Relaxed structures: La3AlO

In La3AlO, one La atom in 18 (15-fold site) was replaced by Y or Zr. All runs used one cell of 30 atoms, in which the atoms and the lattice relaxed.

La3AlO (Cmcm), relaxed in r2SCAN+rVV10:
{"group": "Cmcm", "cell": {"a": 3.859, "b": 12.964, "c": 10.195}, "sites": [["Al", "4c", 0, 0.2571, 0.75], ["La", "4c", 0, 0.0437, 0.25], ["La", "8f", 0, 0.3733, 0.0452], ["O", "4a", 0, 0, 0]]}

La3AlO (Cmcm), relaxed in HSE12s:
{"group": "Cmcm", "cell": {"a": 3.88, "b": 13.106, "c": 10.199}, "sites": [["Al", "4c", 0, 0.2567, 0.75], ["La", "4c", 0, 0.047, 0.25], ["La", "8f", 0, 0.3746, 0.0465], ["O", "4a", 0, 0, 0]]}

La3AlO (Cmcm), relaxed in HSE06:
{"group": "Cmcm", "cell": {"a": 3.879, "b": 13.059, "c": 10.206}, "sites": [["Al", "4c", 0, 0.2564, 0.75], ["La", "4c", 0, 0.0469, 0.25], ["La", "8f", 0, 0.3744, 0.0464], ["O", "4a", 0, 0, 0]]}

Y substituting for La (15-fold site) in La3AlO (Cmcm), 1 in 18, relaxed in r2SCAN:
30
Lattice="5.7994 -6.4824 -0.0031 -5.7994 -6.4824 -0.0031 0 -0.005 -10.1891" pbc="T T T"
O -5.671 -6.523 -10.161
O -2.062 -6.523 -10.161
Y -3.866 -7.958 -9.805
La -0.095 -8.235 -9.702
La 3.961 -8.235 -9.702
Al -2.373 -9.766 -7.7
Al 1.933 -9.813 -7.657
La 1.933 -6.102 -7.665
Al 0.44 -3.283 -7.697
La -0.125 -12.278 -7.641
La -1.808 -5.795 -7.638
La -0.033 -8.215 -5.593
La 3.9 -8.215 -5.593
La -3.866 -7.943 -5.514
O -0.025 -12.9 -5.11
O 1.933 -6.567 -5.082
O -1.909 -6.417 -5.107
La 0.051 -4.903 -4.648
La 3.815 -4.903 -4.648
La -3.866 -4.672 -4.631
Al -0.198 -9.653 -2.554
La -1.97 -6.996 -2.555
Al -1.735 -3.17 -2.551
La 0.037 -0.514 -2.552
La 1.933 -7.21 -2.532
Al 1.933 -3.115 -2.466
La -3.866 -4.688 -0.469
La 0.016 -4.933 -0.44
La 3.851 -4.933 -0.44
O 1.933 -6.576 -0.012

Y substituting for La (15-fold site) in La3AlO (Cmcm), 1 in 18, relaxed in PBEsol:
30
Lattice="5.6612 -6.3831 -0.0037 -5.6612 -6.3831 -0.0037 0 -0.0057 -10.1138" pbc="T T T"
O -5.561 -6.429 -10.084
O -1.988 -6.429 -10.084
Y -3.774 -7.869 -9.743
La -0.083 -8.104 -9.648
La 3.857 -8.104 -9.648
La -0.079 -12.142 -7.585
Al -2.254 -9.625 -7.642
Al 1.887 -9.649 -7.598
La 1.887 -6.024 -7.605
La -1.808 -5.759 -7.581
Al 0.367 -3.241 -7.639
La -0.04 -8.081 -5.54
La 3.814 -8.081 -5.54
La -3.774 -7.862 -5.468
O -0.026 -12.696 -5.067
O 1.887 -6.476 -5.054
O -1.861 -6.313 -5.064
La 0.058 -4.795 -4.628
La 3.717 -4.795 -4.628
La -3.774 -4.623 -4.6
Al -0.178 -9.509 -2.534
La 1.887 -7.047 -2.523
La -1.915 -6.849 -2.536
Al -1.709 -3.126 -2.53
La 0.027 -0.466 -2.533
Al 1.887 -3.058 -2.448
La -3.774 -4.64 -0.464
La 0.017 -4.838 -0.428
La 3.757 -4.838 -0.428
O 1.887 -6.496 -0.008

Y substituting for La (15-fold site) in La3AlO (Cmcm), 1 in 18, relaxed in r2SCAN+rVV10:
30
Lattice="5.7657 -6.4488 -0.0035 -5.7657 -6.4488 -0.0035 0 -0.0056 -10.1592" pbc="T T T"
O -5.642 -6.488 -10.13
O -2.045 -6.488 -10.13
Y -3.844 -7.923 -9.782
La -0.093 -8.194 -9.675
La 3.937 -8.194 -9.675
Al -2.359 -9.72 -7.679
Al 0.438 -3.271 -7.675
La -0.123 -12.228 -7.62
Al 1.922 -9.769 -7.634
La 1.922 -6.086 -7.64
La -1.799 -5.779 -7.617
La -0.036 -8.175 -5.575
La 3.88 -8.175 -5.575
La -3.844 -7.907 -5.494
O -0.023 -12.832 -5.096
O 1.922 -6.538 -5.069
O -1.899 -6.383 -5.092
La 0.053 -4.871 -4.639
La 3.791 -4.871 -4.639
La -3.844 -4.647 -4.618
Al -0.199 -9.597 -2.547
La 1.922 -7.16 -2.528
La -1.96 -6.942 -2.547
Al -1.723 -3.149 -2.544
Al 1.922 -3.095 -2.461
La 0.038 -0.493 -2.544
La -3.844 -4.661 -0.467
La 0.015 -4.905 -0.438
La 3.829 -4.905 -0.438
O 1.922 -6.551 -0.012

Y substituting for La (15-fold site) in La3AlO (Cmcm), 1 in 18, relaxed in HSE12s:
30
Lattice="5.7985 -6.5074 -0.0037 -5.7985 -6.5074 -0.0037 0 -0.0059 -10.1753" pbc="T T T"
O -5.665 -6.558 -10.151
O -2.066 -6.558 -10.151
Y -3.866 -7.983 -9.785
La -0.089 -8.245 -9.68
La 3.955 -8.245 -9.68
Al -2.343 -9.81 -7.692
La 1.933 -6.083 -7.654
Al 0.41 -3.302 -7.688
La -0.105 -12.314 -7.629
Al 1.933 -9.848 -7.646
La -1.828 -5.807 -7.626
La -0.03 -8.226 -5.592
La 3.896 -8.226 -5.592
La -3.866 -7.992 -5.521
O -0.02 -12.961 -5.102
O 1.933 -6.579 -5.077
O -1.912 -6.454 -5.098
La 0.044 -4.928 -4.632
La 3.822 -4.928 -4.632
La -3.866 -4.732 -4.614
Al -0.171 -9.686 -2.553
La -1.963 -7.06 -2.554
La 0.03 -0.552 -2.55
La 1.933 -7.238 -2.525
Al -1.762 -3.179 -2.549
Al 1.933 -3.131 -2.476
La -3.866 -4.731 -0.477
La 0.015 -4.945 -0.45
La 3.85 -4.945 -0.45
O 1.933 -6.579 -0.006

Y substituting for La (15-fold site) in La3AlO (Cmcm), 1 in 18, relaxed in HSE06:
30
Lattice="5.8031 -6.4811 -0.0034 -5.8031 -6.4811 -0.0034 0 -0.0054 -10.1749" pbc="T T T"
O -5.676 -6.523 -10.154
O -2.062 -6.523 -10.154
Y -3.869 -7.949 -9.785
La -0.088 -8.221 -9.678
La 3.957 -8.221 -9.678
Al -2.362 -9.763 -7.691
La 1.934 -6.065 -7.652
Al 0.427 -3.282 -7.688
La -0.119 -12.261 -7.629
Al 1.934 -9.81 -7.646
La -1.816 -5.779 -7.626
La -0.028 -8.202 -5.592
La 3.897 -8.202 -5.592
La -3.869 -7.95 -5.516
O -0.019 -12.908 -5.1
O 1.934 -6.554 -5.078
O -1.915 -6.427 -5.097
La 0.043 -4.911 -4.632
La 3.826 -4.911 -4.632
La -3.869 -4.692 -4.615
Al -0.179 -9.651 -2.552
La -1.964 -7.028 -2.552
La 1.934 -7.216 -2.526
Al -1.755 -3.17 -2.548
Al 1.934 -3.124 -2.477
La 0.029 -0.547 -2.549
La -3.869 -4.697 -0.474
La 0.014 -4.928 -0.449
La 3.855 -4.928 -0.449
O 1.934 -6.552 -0.006

Zr substituting for La (15-fold site) in La3AlO (Cmcm), 1 in 18, relaxed in r2SCAN:
30
Lattice="5.7832 -6.4356 -0.0075 -5.7832 -6.4356 -0.0075 0 -0.0119 -10.1651" pbc="T T T"
O -5.595 -6.575 -10.127
O -2.116 -6.575 -10.127
Zr -3.855 -7.901 -9.806
La -0.144 -8.203 -9.697
La 4 -8.203 -9.697
Al -2.416 -9.63 -7.764
Al 0.489 -3.194 -7.757
La 1.928 -6.068 -7.662
La -0.064 -12.222 -7.639
Al 1.928 -9.72 -7.643
La -1.863 -5.786 -7.631
La -0.035 -8.154 -5.58
La 3.89 -8.154 -5.58
La -3.855 -7.894 -5.502
O -0.035 -12.795 -5.105
O 1.928 -6.499 -5.072
O -1.893 -6.359 -5.097
La 0.044 -4.844 -4.641
La 3.811 -4.844 -4.641
La -3.855 -4.635 -4.631
Al -0.178 -9.593 -2.554
La 1.928 -7.145 -2.531
La -1.996 -6.951 -2.54
Al -1.75 -3.157 -2.546
La 0.068 -0.515 -2.533
Al 1.928 -3.058 -2.344
La -3.855 -4.708 -0.469
La 0.012 -4.886 -0.429
La 3.844 -4.886 -0.429
O 1.928 -6.537 -0.018

Zr substituting for La (15-fold site) in La3AlO (Cmcm), 1 in 18, relaxed in PBEsol:
30
Lattice="5.6363 -6.3366 -0.0094 -5.6363 -6.3366 -0.0094 0 -0.0147 -10.0974" pbc="T T T"
O -5.482 -6.473 -10.064
O -2.033 -6.473 -10.064
Zr -3.758 -7.809 -9.755
La -0.114 -8.077 -9.653
La 3.871 -8.077 -9.653
Al -2.306 -9.484 -7.709
Al 0.427 -3.147 -7.699
La -0.033 -12.096 -7.589
Al 1.879 -9.57 -7.595
La 1.879 -5.985 -7.607
La -1.846 -5.759 -7.579
La -0.039 -8.023 -5.535
La 3.796 -8.023 -5.535
La -3.758 -7.823 -5.444
O -0.033 -12.594 -5.064
O 1.879 -6.41 -5.053
O -1.846 -6.258 -5.055
La 0.051 -4.731 -4.631
La 3.706 -4.731 -4.631
La -3.758 -4.586 -4.608
Al -0.159 -9.45 -2.54
La 1.879 -6.977 -2.525
La -1.924 -6.805 -2.525
Al -1.72 -3.113 -2.53
La 0.045 -0.469 -2.515
Al 1.879 -3.013 -2.337
La -3.758 -4.659 -0.47
La 0.004 -4.793 -0.411
La 3.753 -4.793 -0.411
O 1.879 -6.461 -0.013

Zr substituting for La (15-fold site) in La3AlO (Cmcm), 1 in 18, relaxed in r2SCAN+rVV10:
30
Lattice="5.7483 -6.3999 -0.0084 -5.7483 -6.3999 -0.0084 0 -0.0132 -10.1376" pbc="T T T"
O -5.567 -6.536 -10.1
O -2.097 -6.536 -10.1
Zr -3.832 -7.864 -9.783
La -0.137 -8.161 -9.675
La 3.97 -8.161 -9.675
Al -2.396 -9.581 -7.741
Al 0.48 -3.181 -7.732
La -0.064 -12.167 -7.62
Al 1.916 -9.672 -7.625
La 1.916 -6.046 -7.64
La -1.852 -5.767 -7.611
La -0.037 -8.113 -5.564
La 3.869 -8.113 -5.564
La -3.832 -7.856 -5.482
O -0.034 -12.722 -5.091
O 1.916 -6.469 -5.063
O -1.882 -6.322 -5.082
La 0.047 -4.81 -4.634
La 3.785 -4.81 -4.634
La -3.832 -4.603 -4.622
Al -0.181 -9.536 -2.548
La 1.916 -7.093 -2.528
La -1.983 -6.899 -2.535
Al -1.735 -3.136 -2.54
La 0.067 -0.499 -2.526
Al 1.916 -3.042 -2.341
La -3.832 -4.68 -0.47
La 0.007 -4.858 -0.425
La 3.825 -4.858 -0.425
O 1.916 -6.512 -0.017

Zr substituting for La (15-fold site) in La3AlO (Cmcm), 1 in 18, relaxed in HSE12s:
30
Lattice="5.7873 -6.4647 -0.007 -5.7873 -6.4647 -0.007 0 -0.0111 -10.1401" pbc="T T T"
O -5.576 -6.623 -10.103
O -2.14 -6.623 -10.103
Zr -3.858 -7.912 -9.773
La -0.144 -8.219 -9.661
La 4.002 -8.219 -9.661
Al -2.398 -9.681 -7.751
Al 0.469 -3.217 -7.744
La -0.053 -12.252 -7.613
Al 1.929 -9.757 -7.617
La 1.929 -6.054 -7.643
La -1.876 -5.787 -7.607
La -0.032 -8.168 -5.573
La 3.89 -8.168 -5.573
La -3.858 -7.948 -5.509
O -0.032 -12.861 -5.093
O 1.929 -6.521 -5.057
O -1.897 -6.396 -5.086
La 0.039 -4.875 -4.614
La 3.819 -4.875 -4.614
La -3.858 -4.698 -4.606
Al -0.156 -9.634 -2.546
La 1.929 -7.185 -2.516
La -1.989 -7.021 -2.541
Al -1.773 -3.17 -2.539
La 0.06 -0.556 -2.534
Al 1.929 -3.072 -2.348
La -3.858 -4.739 -0.474
La 0.018 -4.904 -0.44
La 3.84 -4.904 -0.44
O 1.929 -6.541 -0.01

Zr substituting for La (15-fold site) in La3AlO (Cmcm), 1 in 18, relaxed in HSE06:
30
Lattice="5.7892 -6.4359 -0.0069 -5.7892 -6.4359 -0.0069 0 -0.0108 -10.1458" pbc="T T T"
O -5.599 -6.578 -10.111
O -2.12 -6.578 -10.111
Zr -3.859 -7.877 -9.776
La -0.145 -8.191 -9.667
La 4.004 -8.191 -9.667
Al -2.408 -9.628 -7.756
Al 0.478 -3.192 -7.749
La -0.056 -12.198 -7.621
Al 1.93 -9.712 -7.622
La 1.93 -6.032 -7.647
La -1.874 -5.762 -7.614
La -0.03 -8.144 -5.575
La 3.89 -8.144 -5.575
La -3.859 -7.904 -5.501
O -0.03 -12.804 -5.094
O 1.93 -6.495 -5.062
O -1.9 -6.368 -5.087
La 0.037 -4.86 -4.618
La 3.823 -4.86 -4.618
La -3.859 -4.651 -4.612
Al -0.171 -9.596 -2.547
La 1.93 -7.162 -2.522
La -1.998 -6.983 -2.535
Al -1.759 -3.16 -2.54
La 0.068 -0.547 -2.528
Al 1.93 -3.065 -2.355
La -3.859 -4.715 -0.475
La 0.015 -4.885 -0.438
La 3.844 -4.885 -0.438
O 1.93 -6.514 -0.012
